Relaxed structures: TaCu2

In TaCu2, every Ta atom was replaced by Nb, Mo or W. Each began in the structure of TaCu2, and the atoms and the lattice relaxed within its symmetry.

TaCu2 (I4/mmm), relaxed in HSE06 (our DFT code):
{"group": "I4/mmm", "cell": {"a": 2.776, "c": 10.893}, "sites": [["Cu", "4e", 0, 0, 0.3225], ["Ta", "2a", 0, 0, 0]]}

TaCu2 (I4/mmm), relaxed in vdW-DF-C09 (SIESTA):
{"group": "I4/mmm", "cell": {"a": 2.756, "c": 10.668}, "sites": [["Cu", "4e", 0, 0, 0.3216], ["Ta", "2a", 0, 0, 0]]}

NbCu2 (I4/mmm), relaxed in HSEsol (our DFT code):
{"group": "I4/mmm", "cell": {"a": 2.694, "c": 11.162}, "sites": [["Cu", "4e", 0, 0, 0.322], ["Nb", "2a", 0, 0, 0]]}

NbCu2 (I4/mmm), relaxed in HSE06 (our DFT code):
{"group": "I4/mmm", "cell": {"a": 2.716, "c": 11.349}, "sites": [["Cu", "4e", 0, 0, 0.3227], ["Nb", "2a", 0, 0, 0]]}

MoCu2 (I4/mmm), relaxed in BEEF-vdW (VASP):
{"group": "I4/mmm", "cell": {"a": 2.649, "c": 11.515}, "sites": [["Cu", "4e", 0, 0, 0.3268], ["Mo", "2a", 0, 0, 0]]}

MoCu2 (I4/mmm), relaxed in vdW-DF-C09 (SIESTA):
{"group": "I4/mmm", "cell": {"a": 2.613, "c": 11.154}, "sites": [["Cu", "4e", 0, 0, 0.3256], ["Mo", "2a", 0, 0, 0]]}

WCu2 (I4/mmm), relaxed in r2SCAN (our DFT code):
{"group": "I4/mmm", "cell": {"a": 2.669, "c": 10.926}, "sites": [["Cu", "4e", 0, 0, 0.3257], ["W", "2a", 0, 0, 0]]}

WCu2 (I4/mmm), relaxed in PBEsol (our DFT code):
{"group": "I4/mmm", "cell": {"a": 2.66, "c": 10.873}, "sites": [["Cu", "4e", 0, 0, 0.3261], ["W", "2a", 0, 0, 0]]}

WCu2 (I4/mmm), relaxed in BEEF-vdW (VASP):
{"group": "I4/mmm", "cell": {"a": 2.694, "c": 11.219}, "sites": [["Cu", "4e", 0, 0, 0.3271], ["W", "2a", 0, 0, 0]]}

WCu2 (I4/mmm), relaxed in HSEsol (our DFT code):
{"group": "I4/mmm", "cell": {"a": 2.648, "c": 10.93}, "sites": [["Cu", "4e", 0, 0, 0.3259], ["W", "2a", 0, 0, 0]]}

WCu2 (I4/mmm), relaxed in HSE06 (our DFT code):
{"group": "I4/mmm", "cell": {"a": 2.667, "c": 11.102}, "sites": [["Cu", "4e", 0, 0, 0.3266], ["W", "2a", 0, 0, 0]]}

WCu2 (I4/mmm), held on the lattice of TaCu2, relaxed in r2SCAN (our DFT code):
{"group": "I4/mmm", "cell": {"a": 2.775, "c": 10.667}, "sites": [["Cu", "4e", 0, 0, 0.3257], ["W", "2a", 0, 0, 0]]}

WCu2 (I4/mmm), held on the lattice of TaCu2, relaxed in PBEsol (our DFT code):
{"group": "I4/mmm", "cell": {"a": 2.751, "c": 10.692}, "sites": [["Cu", "4e", 0, 0, 0.3263], ["W", "2a", 0, 0, 0]]}

WCu2 (I4/mmm), held on the lattice of TaCu2, relaxed in BEEF-vdW (VASP):
{"group": "I4/mmm", "cell": {"a": 2.789, "c": 11.065}, "sites": [["Cu", "4e", 0, 0, 0.3279], ["W", "2a", 0, 0, 0]]}

WCu2 (I4/mmm), held on the lattice of TaCu2, relaxed in HSEsol (our DFT code):
{"group": "I4/mmm", "cell": {"a": 2.75, "c": 10.746}, "sites": [["Cu", "4e", 0, 0, 0.3263], ["W", "2a", 0, 0, 0]]}

WCu2 (I4/mmm), held on the lattice of TaCu2, relaxed in HSE06 (our DFT code):
{"group": "I4/mmm", "cell": {"a": 2.776, "c": 10.892}, "sites": [["Cu", "4e", 0, 0, 0.3271], ["W", "2a", 0, 0, 0]]}
